Relaxed structures: PtNi6

In PtNi6, the spins of the Ni atoms were started parallel, alternating in sign from one plane of Ni to the next, or absent. Indices refer to the conventional cell of the ordered crystal (R-3m). On the cubic axes of the simpler crystal in which Ni and Pt aren't told apart, (11-20) is of the type {110}. The atoms, the lattice and the sizes of the moments relaxed in each state.

PtNi6 (started in R-3m), spins alternating (11-20) planes, relaxed in PBE (VASP):
{"group": "C2/m", "cell": {"a": 4.476, "b": 2.583, "c": 14.333, "beta": 96.02}, "sites": [["Ni", "4i", 0.0691, 0.5, 0.7074], ["Ni", "4i", 0.144, 0, 0.4309], ["Ni", "4i", 0.2178, 0.5, 0.1552], ["Pt", "2a", 0, 0, 0]]}

PtNi6 (R-3m), no spin, relaxed in PBE (VASP):
{"group": "R-3m", "cell": {"a": 2.584, "c": 42.699}, "sites": [["Ni", "6c", 0, 0, 0.1436], ["Ni", "6c", 0, 0, 0.2816], ["Ni", "6c", 0, 0, 0.4308], ["Pt", "3a", 0, 0, 0]]}
